Ca4Fe6WO16 (Fmm2)

The starting structure is that of Ca4Al6WO16 (I-43m), with Al replaced by Fe.

Method
VASP relaxed the atoms and the lattice in PBE+U, with PBE PAW potentials (O, Ca_pv, Fe_pv, W_sv), a 520 eV cutoff, Gaussian smearing of 0.05 eV, U = 5.3 eV on Fe d, U = 6.2 eV on W d and 3×3×3 k-points along the computed cell's own vectors. r2SCAN was run once at that geometry, with no U, from the same starting spins. The spins are collinear and spin–orbit coupling is left out, so no moment has an orbital part. An atom's moment is the part within a sphere round it, so the atoms' moments needn't add up to the cell's. In a test, such moments on V to Ni lay typically 0.2 to 0.4 μB from measured ordered moments. In a test, a search of spin orders like the one below ended with antiparallel spins for three in four known antiferromagnets, and with parallel ones for seven in eight ferromagnets.

Computing times, on virtual CPUs of a shared server
Method | k-points | Work | Runs | Total CPU time
PBE+U (VASP) | 3×3×3 | 1 cell of 27 atoms, relaxed | 8 | 4.6 h
r2SCAN (VASP) | 3×3×3 | 1 cell of 27 atoms, fixed geometry | 1 | 2.1 h
A total includes any relaxation, mostly from another method's geometry, and further runs for band edges, spin states, other properties or references, whose cells and meshes can differ.

The PBE+U formation energy is against the pure elements, each relaxed by the same method but with no U on Fe or W. It includes the fitted corrections of Wang et al. (2021) that the Materials Project uses: −0.687 eV for each O, −2.256 eV for each Fe and −4.438 eV for each W. In a test on known compounds, such values lay typically 0.05 eV per atom from measured enthalpies, and over 0.18 in one case of ten. It doesn't show whether the crystal is stable against other compounds.

Structure
The crystal is orthorhombic (Fmm2). Its 27-atom cell in POSCAR format:
Ca4Fe6WO16
1.0
-4.9232 4.9075 4.9075
4.9232 -4.9092 4.9092
4.9232 4.9092 -4.9092
O Ca Fe W
16 4 6 1
Direct
0.7003 0.2836 0.2836
0.5866 0.5855 0.305
0.5866 0.305 0.5855
0.7158 0.9991 0.4132
0.7158 0.4132 0.9991
0.2842 0.6974 0.2832
0.4134 0.9989 0.7183
0 0.7149 0.4103
0 0.4103 0.7149
0.4134 0.7183 0.9989
0.2842 0.2832 0.6974
0.787 0.7897 0.7897
0 0.0021 0.2159
0.213 0.0027 0.0027
0 0.2159 0.0021
0.2997 0.5834 0.5834
0 0.9986 0.4799
0 0.4799 0.9986
0.5228 0.5229 0.5229
0.4772 0.0001 0.0001
0.5 0.2493 0.7493
0.7505 0.2486 0.4987
0.7505 0.4987 0.2486
0.2495 0.4981 0.7482
0.2495 0.7482 0.4981
0.5 0.7493 0.2493
0 0.0029 0.0029

Spin moments in μB, in the same order of atoms:
PBE+U: 0.00 −0.23 0.23 −0.01 0.01 −0.01 0.23 0.00 0.00 −0.23 0.01 0.00 0.00 0.00 0.00 0.00 0.00 0.00 0.00 0.00 4.21 4.17 −4.17 −4.17 4.17 −4.21 0.00
r2SCAN: 0.00 −0.30 0.30 −0.01 0.01 −0.01 0.30 0.00 0.00 −0.30 0.01 0.00 0.00 0.00 0.00 0.00 0.00 0.00 0.00 0.00 3.97 3.92 −3.92 −3.92 3.92 −3.97 0.00

Results
Property | Method and value
Net spin moment of the 27-atom cell | PBE+U gives 0.00 μB, r2SCAN gives 0.00 μB
Formation energy | PBE+U gives −2.247 eV/atom
Volume | PBE+U gives 17.57 Å³ per atom

In PBE+U the state given has antiparallel spins that cancel, and a gap at the computed k-points. Its spins started with sizes of 5 μB on Fe. The crystal was first relaxed from a start with parallel spins, and two other patterns of signs were then tried at that geometry. The lower lay 160 meV per atom of Fe below the first state, so it was relaxed in its turn and is the one given. The first had parallel spins, with a net moment of 30.00 μB for this cell. An order that wasn't tried may lie lower. The relaxation kept the symmetry of the atoms and their starting spins. Any distortions of under 0.02 Å were then averaged out. The crystal started in the space group I-43m and ended in Fmm2. That change may belong to this one state at 0 K, and need not be seen in a sample.